BiCrO2F2 (C2/c)

The starting structure is that of SbFeO2F2 (C2/c), with Fe replaced by Cr, and Sb replaced by Bi.

Method
VASP relaxed the atoms and the lattice in PBE+U, with PBE PAW potentials (O, F, Cr_pv, Bi), a 520 eV cutoff, Gaussian smearing of 0.05 eV, U = 3.7 eV on Cr d and 5×5×4 k-points along the computed cell's own vectors. r2SCAN was run once at that geometry, with no U, from the same starting spins. Its potential for Cr has the 3p shell in the core. The spins are collinear and spin–orbit coupling is left out, so no moment has an orbital part. An atom's moment is the part within a sphere round it, so the atoms' moments needn't add up to the cell's. In a test, such moments on V to Ni lay typically 0.2 to 0.4 μB from measured ordered moments. In a test, a search of spin orders like the one below ended with antiparallel spins for three in four known antiferromagnets, and with parallel ones for seven in eight ferromagnets.

Computing times, on virtual CPUs of a shared Intel Xeon server
Method | k-points | Work | Runs | Total CPU time
PBE+U (VASP) | 5×5×4 | 1 cell of 12 atoms, relaxed | 7 | 3 h
r2SCAN (VASP) | 5×5×4 | 1 cell of 12 atoms, fixed geometry | 1 | 59 min
A total includes any relaxation, mostly from another method's geometry, and further runs for band edges, spin states, other properties or references, whose cells and meshes can differ.

The PBE+U formation energy is against the pure elements, each relaxed by the same method but with no U on Cr. It includes the fitted corrections of Wang et al. (2021) that the Materials Project uses: −0.687 eV for each O, −0.462 eV for each F and −1.999 eV for each Cr. In a test on known compounds, such values lay typically 0.05 eV per atom from measured enthalpies, and over 0.18 in one case of ten. It doesn't show whether the crystal is stable against other compounds.

Structure
The crystal is monoclinic (C2/c). Its 12-atom cell in fractional coordinates:
a, b, c = 6.608, 6.608, 5.757 Å; α, β, γ = 101.6°, 101.6°, 44.34°
O 0.0011 0.1985 0.9649
O 0.8015 0.9989 0.5351
O 0.9989 0.8015 0.0351
O 0.1985 0.0011 0.4649
F 0.6755 0.7204 0.2084
F 0.2796 0.3245 0.2916
F 0.3245 0.2796 0.7916
F 0.7204 0.6755 0.7084
Cr 0 0.5 0
Cr 0.5 0 0.5
Bi 0.7995 0.2005 0.25
Bi 0.2005 0.7995 0.75

Spin moments in μB, in the same order of atoms:
PBE+U: 0.00 0.00 0.00 0.00 0.00 0.00 0.00 0.00 2.90 −2.90 0.00 0.00
r2SCAN: 0.01 −0.01 0.01 −0.01 0.00 0.00 0.00 0.00 2.83 −2.83 0.00 0.00

Results
Property | Method and value
Net spin moment of the 12-atom cell | PBE+U gives 0.00 μB, r2SCAN gives 0.00 μB
Formation energy | PBE+U gives −2.399 eV/atom
Volume | PBE+U gives 14.29 Å³ per atom

In PBE+U the state given has antiparallel spins that cancel, and a gap at the computed k-points. Its spins started with sizes of 4 μB on Cr. The crystal was first relaxed from a start with parallel spins, and two other patterns of signs were then tried at that geometry. The lower lay 3 meV per atom of Cr below the first state, so it was relaxed in its turn and is the one given. The first had parallel spins, with a net moment of 6.00 μB for this cell. So small a difference leaves the true order open. The relaxation kept the symmetry of the atoms and their starting spins. Any distortions of under 0.02 Å were then averaged out.